Relaxed structures: ZnS

Biaxial strain was applied to ZnS in the (0001) plane. Positive strain is tensile. The atoms and the rest of the lattice relaxed, so that the only stress is the imposed one.

ZnS (P63mc), relaxed in PBEsol+D3(BJ) (VASP):
{"group": "P6_3mc", "cell": {"a": 3.749, "c": 6.158}, "sites": [["S", "2b", "1/3", "2/3", 0.3744], ["Zn", "2b", "1/3", "2/3", 0.0006]]}

ZnS (P63mc), relaxed in revPBE+D3(BJ) (SIESTA):
{"group": "P6_3mc", "cell": {"a": 3.815, "c": 6.257}, "sites": [["S", "2b", "1/3", "2/3", 0.3747], ["Zn", "2b", "1/3", "2/3", 0.0003]]}

ZnS (P63mc), +1% biaxial strain in the (0001) plane, relaxed in PBEsol+D3(BJ) (VASP):
{"group": "P6_3mc", "cell": {"a": 3.786, "c": 6.118}, "sites": [["S", "2b", "1/3", "2/3", 0.3761], ["Zn", "2b", "1/3", "2/3", 0.9989]]}

ZnS (P63mc), +1% biaxial strain in the (0001) plane, relaxed in revPBE+D3(BJ) (SIESTA):
{"group": "P6_3mc", "cell": {"a": 3.853, "c": 6.219}, "sites": [["S", "2b", "1/3", "2/3", 0.3763], ["Zn", "2b", "1/3", "2/3", 0.9987]]}

ZnS (P63mc), +2% biaxial strain in the (0001) plane, relaxed in PBEsol (GPAW):
{"group": "P6_3mc", "cell": {"a": 3.856, "c": 6.131}, "sites": [["S", "2b", "1/3", "2/3", 0.3775], ["Zn", "2b", "1/3", "2/3", 0.9975]]}

ZnS (P63mc), +2% biaxial strain in the (0001) plane, relaxed in PBEsol+D3(BJ) (VASP):
{"group": "P6_3mc", "cell": {"a": 3.824, "c": 6.08}, "sites": [["S", "2b", "1/3", "2/3", 0.3777], ["Zn", "2b", "1/3", "2/3", 0.9973]]}

ZnS (P63mc), +2% biaxial strain in the (0001) plane, relaxed in revPBE+D3(BJ) (SIESTA):
{"group": "P6_3mc", "cell": {"a": 3.891, "c": 6.18}, "sites": [["S", "2b", "1/3", "2/3", 0.378], ["Zn", "2b", "1/3", "2/3", 0.997]]}

ZnS (P63mc), +3% biaxial strain in the (0001) plane, relaxed in PBEsol (GPAW):
{"group": "P6_3mc", "cell": {"a": 3.894, "c": 6.094}, "sites": [["S", "2b", "1/3", "2/3", 0.3789], ["Zn", "2b", "1/3", "2/3", 0.9961]]}

ZnS (P63mc), +3% biaxial strain in the (0001) plane, relaxed in PBEsol+D3(BJ) (VASP):
{"group": "P6_3mc", "cell": {"a": 3.861, "c": 6.042}, "sites": [["S", "2b", "1/3", "2/3", 0.3792], ["Zn", "2b", "1/3", "2/3", 0.9958]]}

ZnS (P63mc), +3% biaxial strain in the (0001) plane, relaxed in revPBE+D3(BJ) (SIESTA):
{"group": "P6_3mc", "cell": {"a": 3.929, "c": 6.136}, "sites": [["S", "2b", "1/3", "2/3", 0.3798], ["Zn", "2b", "1/3", "2/3", 0.9952]]}

ZnS (P63mc), +3% biaxial strain in the (0001) plane, other dimensions held, relaxed in PBEsol (GPAW):
{"group": "P6_3mc", "cell": {"a": 3.894, "c": 6.206}, "sites": [["S", "2b", "1/3", "2/3", 0.3771], ["Zn", "2b", "1/3", "2/3", 0.9979]]}

ZnS (P63mc), +3% biaxial strain in the (0001) plane, other dimensions held, relaxed in PBEsol+D3(BJ) (VASP):
{"group": "P6_3mc", "cell": {"a": 3.861, "c": 6.158}, "sites": [["S", "2b", "1/3", "2/3", 0.3772], ["Zn", "2b", "1/3", "2/3", 0.9978]]}

ZnS (P63mc), +3% biaxial strain in the (0001) plane, other dimensions held, relaxed in revPBE+D3(BJ) (SIESTA):
{"group": "P6_3mc", "cell": {"a": 3.929, "c": 6.259}, "sites": [["S", "2b", "1/3", "2/3", 0.3776], ["Zn", "2b", "1/3", "2/3", 0.9974]]}
